Crystal record: Fe3SbO7 (R3m)

This crystal was built from Fe3PO7 (R3m) by replacing P by Sb.

Method
PBE: plane-wave DFT (VASP), gave the structure
CHGNet 0.3.0: machine-learned potential, relaxed for itself

Computing times, on virtual CPUs of a shared server
Method | k-points | One run
PBE (VASP) | 7×7×7 | 3.2 min on 6 CPUs
CHGNet 0.3.0 | n/a | under 1 s on 1 CPU
One run is the wall time to compute the 11-atom cell from scratch, at fixed geometry with those k-points, plus any analysis of its bands, orbitals and charges, which differs between methods.

A machine-learned potential finds that this structure, once disturbed, distorts and gains at least 35 meV per atom. PBE often misses the gap of magnetic compounds like this one. The density of states is a broadened average over interpolated bands, and can be 20% or more from the value at the Fermi level itself. The spins were started parallel, and another order may lie lower.

Structure
The crystal is trigonal (R3m). Its primitive cell in extended XYZ format, in Å:
11
Lattice="4.2176 2.435 2.4007 -4.2176 2.435 2.4007 0 -4.8701 2.4007" pbc="T T T"
O -2.619 1.512 2.839
O 2.619 1.512 2.839
O 0 -3.024 2.839
O 1.646 -0.95 3.497
O 0 0 5.314
O -1.646 -0.95 3.497
O 0 1.9 3.497
Sb 0 0 0.049
Fe 1.585 0.915 4.269
Fe -1.585 0.915 4.269
Fe 0 -1.83 4.269

Stability
At 0 K, CHGNet 0.3.0 finds it unstable, with imaginary vibration at the zone centre (down to 41i cm⁻¹).

Properties
Property | Method and value
Formation energy (eV/atom) | PBE gives −1.057
Spin moment per atom (μB) | PBE gives 1.33
Volume per atom (Å³) | PBE gives 13.45, CHGNet 0.3.0 gives 13.39
Bulk modulus (GPa) | CHGNet 0.3.0 gives 87
Density of states within 0.4 eV of E_F (states/eV per atom) | PBE gives 0.37

It has no band gap in PBE, and the states at the Fermi level are mainly Fe d and O p. In Quantum ESPRESSO, PBE gives a density of states within 0.4 eV of E_F of 0.28 states/eV per atom.